Crystal record: CrFeHfGe2 (Pbcm)

The starting structure is that of Fe2HfSi2 (Pbcm), with the Fe on one of its sites replaced by Cr, and Si replaced by Ge.

VASP relaxed the atoms and the lattice in PBE, with PBE PAW potentials (Cr_pv, Fe_pv, Ge_d, Hf_pv), a 520 eV cutoff, Gaussian smearing of 0.1 eV and 4×4×5 k-points along the computed cell's own vectors. The spins are collinear and spin–orbit coupling is left out, so no moment has an orbital part. An atom's moment is the part within a sphere round it, so the atoms' moments needn't add up to the cell's. In a test, a search of spin orders like the one below ended with antiparallel spins for three in four known antiferromagnets, and with parallel ones for seven in eight ferromagnets.

Computing times, on virtual CPUs of a shared server
Method | k-points | Work | Runs | Total CPU time
PBE (VASP) | 4×4×5 | 1 cell of 20 atoms, relaxed | 4 | 16 h
A total includes any relaxation, mostly from another method's geometry, and further runs for band edges, spin states, other properties or references, whose cells and meshes can differ.

The PBE formation energy is against the pure elements, each relaxed by the same method, and has no fitted corrections. In a test on known compounds, such values lay typically 0.05 eV per atom from measured enthalpies, and over 0.18 in one case of ten. It doesn't show whether the crystal is stable against other compounds.

The crystal is orthorhombic (Pbcm). Its 20-atom cell in fractional coordinates:
a, b, c = 7.715, 7.273, 5.134 Å; α, β, γ = 90°, 90°, 90°
Cr 0.3759 0.75 0
Cr 0.6241 0.25 0.5
Cr 0.6241 0.25 0
Cr 0.3759 0.75 0.5
Fe 0.8844 0.5127 0.75
Fe 0.1156 0.4873 0.25
Fe 0.1156 0.0127 0.75
Fe 0.8844 0.9873 0.25
Ge 0.5847 0.5544 0.75
Ge 0.4153 0.4456 0.25
Ge 0.4153 0.0544 0.75
Ge 0.5847 0.9456 0.25
Ge 0.047 0.75 0
Ge 0.953 0.25 0.5
Ge 0.953 0.25 0
Ge 0.047 0.75 0.5
Hf 0.7493 0.9055 0.75
Hf 0.2507 0.0945 0.25
Hf 0.2507 0.4055 0.75
Hf 0.7493 0.5945 0.25

Spin moments in μB, in the same order of atoms:
PBE: 0.20 0.20 0.20 0.20 0.25 0.25 0.25 0.25 −0.01 −0.01 −0.01 −0.01 −0.01 −0.01 −0.01 −0.01 −0.02 −0.02 −0.02 −0.02

Property | Method and value
Net spin moment of the 20-atom cell | PBE gives 1.62 μB
Formation energy | PBE gives −0.316 eV/atom
Volume | PBE gives 14.40 Å³ per atom

In PBE the state given has parallel spins, and no gap or one of under 0.1 eV. Its spins started with sizes of 3 μB on Cr and 3 μB on Fe. The crystal was first relaxed from a start with parallel spins, and two other patterns of signs were then tried at that geometry. The first state is the one given. The nearest other had parallel spins, with a net moment of 1.55 μB for this cell, and lay within 1 meV per atom of Cr or Fe of it, above or below. So small a difference leaves the true order open. The relaxation kept the symmetry of the atoms and their starting spins. Any distortions of under 0.02 Å were then averaged out.